Relaxed structures: Na2Te2O7

In Na2Te2O7, one Na atom in 8 (site 1 of 2) was replaced by Mg, Zn or Ag. All runs used one cell of 44 atoms, in which the atoms and the lattice relaxed.

Na2Te2O7 (Imma), relaxed in r2SCAN:
{"group": "Imma", "cell": {"a": 7.251, "b": 10.124, "c": 7.46}, "sites": [["Na", "4a", 0, 0, 0], ["Na", "4d", 0.25, 0.25, 0.75], ["O", "4e", 0, 0.25, 0.1593], ["O", "8h", 0, 0.0814, 0.7185], ["O", "16j", 0.2068, 0.1208, 0.4311], ["Te", "4b", 0, 0, 0.5], ["Te", "4c", 0.25, 0.25, 0.25]]}

Na2Te2O7 (Imma), relaxed in r2SCAN+D3(BJ):
{"group": "Imma", "cell": {"a": 7.229, "b": 10.091, "c": 7.42}, "sites": [["Na", "4a", 0, 0, 0], ["Na", "4d", 0.25, 0.25, 0.75], ["O", "4e", 0, 0.25, 0.1588], ["O", "8h", 0, 0.0815, 0.7196], ["O", "16j", 0.2072, 0.1207, 0.4318], ["Te", "4b", 0, 0, 0.5], ["Te", "4c", 0.25, 0.25, 0.25]]}

Mg substituting for Na (site 1 of 2) in Na2Te2O7 (Imma), 1 in 8, relaxed in r2SCAN:
{"group": "P2/m", "cell": {"a": 7.349, "b": 7.274, "c": 10.23, "beta": 90.24}, "sites": [["Mg", "1a", 0, 0, 0], ["Na", "1c", 0, 0, 0.5], ["Na", "1e", 0.5, 0.5, 0], ["Na", "1h", 0.5, 0.5, 0.5], ["Na", "4o", 0.251, 0.2531, 0.2554], ["O", "2m", 0.1563, 0, 0.7536], ["O", "2m", 0.2595, 0, 0.0641], ["O", "2m", 0.2787, 0, 0.4163], ["O", "2n", 0.2185, 0.5, 0.0869], ["O", "2n", 0.2239, 0.5, 0.423], ["O", "2n", 0.342, 0.5, 0.7597], ["O", "4o", 0.063, 0.2972, 0.6253], ["O", "4o", 0.0735, 0.283, 0.8875], ["O", "4o", 0.4298, 0.2073, 0.6181], ["O", "4o", 0.4465, 0.1996, 0.8749], ["Te", "1b", 0, 0.5, 0], ["Te", "1d", 0.5, 0, 0], ["Te", "1f", 0, 0.5, 0.5], ["Te", "1g", 0.5, 0, 0.5], ["Te", "4o", 0.2519, 0.2492, 0.7504]]}

Mg substituting for Na (site 1 of 2) in Na2Te2O7 (Imma), 1 in 8, relaxed in PBEsol:
{"group": "P2/m", "cell": {"a": 7.373, "b": 7.308, "c": 10.268, "beta": 90.21}, "sites": [["Mg", "1a", 0, 0, 0], ["Na", "1c", 0, 0, 0.5], ["Na", "1e", 0.5, 0.5, 0], ["Na", "1h", 0.5, 0.5, 0.5], ["Na", "4o", 0.2507, 0.2525, 0.2551], ["O", "2m", 0.1534, 0, 0.7542], ["O", "2m", 0.2595, 0, 0.0647], ["O", "2m", 0.2784, 0, 0.4162], ["O", "2n", 0.2185, 0.5, 0.0872], ["O", "2n", 0.2243, 0.5, 0.4228], ["O", "2n", 0.3437, 0.5, 0.7608], ["O", "4o", 0.061, 0.296, 0.6257], ["O", "4o", 0.0721, 0.2807, 0.8882], ["O", "4o", 0.4312, 0.2091, 0.618], ["O", "4o", 0.4484, 0.2008, 0.8747], ["Te", "1b", 0, 0.5, 0], ["Te", "1d", 0.5, 0, 0], ["Te", "1f", 0, 0.5, 0.5], ["Te", "1g", 0.5, 0, 0.5], ["Te", "4o", 0.2517, 0.249, 0.7507]]}

Mg substituting for Na (site 1 of 2) in Na2Te2O7 (Imma), 1 in 8, relaxed in r2SCAN+D3(BJ):
{"group": "P2/m", "cell": {"a": 7.317, "b": 7.252, "c": 10.194, "beta": 90.24}, "sites": [["Mg", "1a", 0, 0, 0], ["Na", "1c", 0, 0, 0.5], ["Na", "1e", 0.5, 0.5, 0], ["Na", "1h", 0.5, 0.5, 0.5], ["Na", "4o", 0.2509, 0.253, 0.2552], ["O", "2m", 0.1557, 0, 0.7535], ["O", "2m", 0.2589, 0, 0.0645], ["O", "2m", 0.2779, 0, 0.4159], ["O", "2n", 0.2193, 0.5, 0.0872], ["O", "2n", 0.2247, 0.5, 0.4227], ["O", "2n", 0.3425, 0.5, 0.7598], ["O", "4o", 0.0624, 0.2968, 0.6251], ["O", "4o", 0.073, 0.2827, 0.8876], ["O", "4o", 0.4303, 0.2079, 0.618], ["O", "4o", 0.4471, 0.2, 0.8749], ["Te", "1b", 0, 0.5, 0], ["Te", "1d", 0.5, 0, 0], ["Te", "1f", 0, 0.5, 0.5], ["Te", "1g", 0.5, 0, 0.5], ["Te", "4o", 0.2519, 0.2492, 0.7504]]}

Zn substituting for Na (site 1 of 2) in Na2Te2O7 (Imma), 1 in 8, relaxed in r2SCAN:
{"group": "P2/m", "cell": {"a": 7.303, "b": 7.278, "c": 10.262, "beta": 90.45}, "sites": [["Na", "1c", 0, 0, 0.5], ["Na", "1e", 0.5, 0.5, 0], ["Na", "1h", 0.5, 0.5, 0.5], ["Na", "4o", 0.2477, 0.2528, 0.2547], ["O", "2m", 0.1581, 0, 0.7499], ["O", "2m", 0.2527, 0, 0.0636], ["O", "2m", 0.2772, 0, 0.4167], ["O", "2n", 0.2202, 0.5, 0.0865], ["O", "2n", 0.2241, 0.5, 0.4228], ["O", "2n", 0.3452, 0.5, 0.7585], ["O", "4o", 0.0635, 0.2972, 0.6244], ["O", "4o", 0.0738, 0.2865, 0.8851], ["O", "4o", 0.4316, 0.2072, 0.6184], ["O", "4o", 0.448, 0.1988, 0.8745], ["Te", "1b", 0, 0.5, 0], ["Te", "1d", 0.5, 0, 0], ["Te", "1f", 0, 0.5, 0.5], ["Te", "1g", 0.5, 0, 0.5], ["Te", "4o", 0.2528, 0.2494, 0.7496], ["Zn", "1a", 0, 0, 0]]}

Zn substituting for Na (site 1 of 2) in Na2Te2O7 (Imma), 1 in 8, relaxed in PBEsol:
{"group": "P2/m", "cell": {"a": 7.319, "b": 7.312, "c": 10.305, "beta": 90.44}, "sites": [["Na", "1c", 0, 0, 0.5], ["Na", "1e", 0.5, 0.5, 0], ["Na", "1h", 0.5, 0.5, 0.5], ["Na", "4o", 0.2471, 0.2523, 0.2547], ["O", "2m", 0.1555, 0, 0.7495], ["O", "2m", 0.252, 0, 0.0637], ["O", "2m", 0.2767, 0, 0.4165], ["O", "2n", 0.2203, 0.5, 0.087], ["O", "2n", 0.2246, 0.5, 0.4227], ["O", "2n", 0.3473, 0.5, 0.76], ["O", "4o", 0.0613, 0.2962, 0.6249], ["O", "4o", 0.0724, 0.2839, 0.8859], ["O", "4o", 0.4333, 0.2092, 0.6182], ["O", "4o", 0.4508, 0.1996, 0.8742], ["Te", "1b", 0, 0.5, 0], ["Te", "1d", 0.5, 0, 0], ["Te", "1f", 0, 0.5, 0.5], ["Te", "1g", 0.5, 0, 0.5], ["Te", "4o", 0.2528, 0.2492, 0.7499], ["Zn", "1a", 0, 0, 0]]}

Zn substituting for Na (site 1 of 2) in Na2Te2O7 (Imma), 1 in 8, relaxed in r2SCAN+D3(BJ):
{"group": "P2/m", "cell": {"a": 7.273, "b": 7.256, "c": 10.225, "beta": 90.45}, "sites": [["Na", "1c", 0, 0, 0.5], ["Na", "1e", 0.5, 0.5, 0], ["Na", "1h", 0.5, 0.5, 0.5], ["Na", "4o", 0.2478, 0.2527, 0.2546], ["O", "2m", 0.1576, 0, 0.7499], ["O", "2m", 0.2523, 0, 0.0642], ["O", "2m", 0.2765, 0, 0.4163], ["O", "2n", 0.221, 0.5, 0.0868], ["O", "2n", 0.2248, 0.5, 0.4225], ["O", "2n", 0.3457, 0.5, 0.7584], ["O", "4o", 0.0629, 0.2967, 0.6242], ["O", "4o", 0.0733, 0.2862, 0.8851], ["O", "4o", 0.4321, 0.2077, 0.6182], ["O", "4o", 0.4485, 0.1992, 0.8746], ["Te", "1b", 0, 0.5, 0], ["Te", "1d", 0.5, 0, 0], ["Te", "1f", 0, 0.5, 0.5], ["Te", "1g", 0.5, 0, 0.5], ["Te", "4o", 0.2528, 0.2495, 0.7496], ["Zn", "1a", 0, 0, 0]]}

Ag substituting for Na (site 1 of 2) in Na2Te2O7 (Imma), 1 in 8, spin-polarized, relaxed in r2SCAN:
{"group": "P2/m", "cell": {"a": 7.462, "b": 7.266, "c": 10.159, "beta": 90.18}, "sites": [["Ag", "1a", 0, 0, 0], ["Na", "1c", 0, 0, 0.5], ["Na", "1e", 0.5, 0.5, 0], ["Na", "1h", 0.5, 0.5, 0.5], ["Na", "4o", 0.2476, 0.2504, 0.2514], ["O", "2m", 0.161, 0, 0.7444], ["O", "2m", 0.2805, 0, 0.42], ["O", "2m", 0.2821, 0, 0.0846], ["O", "2n", 0.2173, 0.5, 0.4173], ["O", "2n", 0.2198, 0.5, 0.0793], ["O", "2n", 0.3427, 0.5, 0.7487], ["O", "4o", 0.0666, 0.2979, 0.8748], ["O", "4o", 0.0712, 0.2929, 0.6185], ["O", "4o", 0.4278, 0.2063, 0.8808], ["O", "4o", 0.434, 0.2065, 0.6218], ["Te", "1b", 0, 0.5, 0], ["Te", "1d", 0.5, 0, 0], ["Te", "1f", 0, 0.5, 0.5], ["Te", "1g", 0.5, 0, 0.5], ["Te", "4o", 0.2506, 0.2503, 0.7487]]}

Ag substituting for Na (site 1 of 2) in Na2Te2O7 (Imma), 1 in 8, spin-polarized, relaxed in PBEsol:
{"group": "P2/m", "cell": {"a": 7.46, "b": 7.305, "c": 10.226, "beta": 90.25}, "sites": [["Ag", "1a", 0, 0, 0], ["Na", "1c", 0, 0, 0.5], ["Na", "1e", 0.5, 0.5, 0], ["Na", "1h", 0.5, 0.5, 0.5], ["Na", "4o", 0.2473, 0.2506, 0.2519], ["O", "2m", 0.1587, 0, 0.7437], ["O", "2m", 0.2756, 0, 0.0795], ["O", "2m", 0.28, 0, 0.4187], ["O", "2n", 0.2191, 0.5, 0.4189], ["O", "2n", 0.2199, 0.5, 0.0812], ["O", "2n", 0.3456, 0.5, 0.7505], ["O", "4o", 0.067, 0.2939, 0.8771], ["O", "4o", 0.0672, 0.2925, 0.6201], ["O", "4o", 0.4348, 0.2087, 0.6205], ["O", "4o", 0.4348, 0.2059, 0.8783], ["Te", "1b", 0, 0.5, 0], ["Te", "1d", 0.5, 0, 0], ["Te", "1f", 0, 0.5, 0.5], ["Te", "1g", 0.5, 0, 0.5], ["Te", "4o", 0.2512, 0.2501, 0.7486]]}

Ag substituting for Na (site 1 of 2) in Na2Te2O7 (Imma), 1 in 8, spin-polarized, relaxed in r2SCAN+D3(BJ):
{"group": "P2/m", "cell": {"a": 7.423, "b": 7.244, "c": 10.124, "beta": 90.18}, "sites": [["Ag", "1a", 0, 0, 0], ["Na", "1c", 0, 0, 0.5], ["Na", "1e", 0.5, 0.5, 0], ["Na", "1h", 0.5, 0.5, 0.5], ["Na", "4o", 0.2478, 0.2505, 0.2514], ["O", "2m", 0.1606, 0, 0.7443], ["O", "2m", 0.2793, 0, 0.4201], ["O", "2m", 0.2815, 0, 0.0854], ["O", "2n", 0.2183, 0.5, 0.4171], ["O", "2n", 0.221, 0.5, 0.0792], ["O", "2n", 0.3434, 0.5, 0.7486], ["O", "4o", 0.0656, 0.2979, 0.8746], ["O", "4o", 0.0707, 0.2925, 0.6182], ["O", "4o", 0.4279, 0.2067, 0.8812], ["O", "4o", 0.435, 0.2068, 0.6219], ["Te", "1b", 0, 0.5, 0], ["Te", "1d", 0.5, 0, 0], ["Te", "1f", 0, 0.5, 0.5], ["Te", "1g", 0.5, 0, 0.5], ["Te", "4o", 0.2506, 0.2503, 0.7486]]}
